KInP2S6 (Imm2)

KInP2S6 was derived from TlPS3 (Immm) by replacing Tl by In, then replacing 50% of the In by K in an ordered pattern.

Method
We optimised the atoms and lattice with plane-wave r2SCAN in our DFT code, keeping the symmetry. We then ran the hybrid HSE06 (VASP) on the result. For comparison we relaxed it with PBEsol (our DFT code).

Computing times, on virtual CPUs of a shared AMD EPYC server
Method | k-points | One run
r2SCAN (our DFT code) | 5×5×5 | 69 s on 1 CPU
PBEsol (our DFT code) | 5×5×5 | 32 s on 1 CPU
MS2 (GPAW) | 5×5×5 | not given
HSE06 (VASP) | 3×3×3 | not given
r2SCANh (our DFT code) | 3×3×3 | 84 s on 1 CPU
One run is the wall time to compute the 10-atom cell from scratch, at fixed geometry with those k-points, plus any analysis of its bands, orbitals and charges, which differs between methods.

The formation energy's elemental references include orthorhombic P and the S8 molecule.

Structure
data_KInP2S6
_symmetry_space_group_name_H-M 'Imm2'
_symmetry_Int_Tables_number 44
_cell_length_a 7.019
_cell_length_b 9.016
_cell_length_c 8.147
_cell_angle_alpha 90
_cell_angle_beta 90
_cell_angle_gamma 90
loop_
_atom_site_label
_atom_site_fract_x
_atom_site_fract_y
_atom_site_fract_z
P1 0 0.3361 0.006
S1 0.5 0 0.3154
S2 0 0.5 0.1967
S3 0.2382 0.2192 0.0073
K1 0 0 0.717
In1 0 0 0.2296

Properties
Property | Method and value
Band gap (eV) | r2SCAN gives 1.70, HSE06 gives 2.23, PBEsol gives 1.19
Formation energy (eV/atom) | r2SCAN gives −0.587, PBEsol gives −0.480
Volume per atom (Å³) | r2SCAN gives 25.78, PBEsol gives 24.03
Bulk modulus (GPa) | PBEsol gives 15

In r2SCAN the gap is indirect; the valence edge is mainly In s and S p; the conduction edge is mainly S p and P p. The machine-learned potential SevenNet-l3i5 disagrees on the volume per atom, giving 28.47 Å³. LDA in the program GPAW disagrees on the volume per atom, giving 22.13 Å³.

Stability
At 0 K, r2SCAN finds a vibration that is very soft or unstable, though PBEsol in the program VASP finds no imaginary vibration at the zone centre. Its r2SCAN energy of mixing from InPS3 and KPS3 in the Immm structure is −3 meV/atom.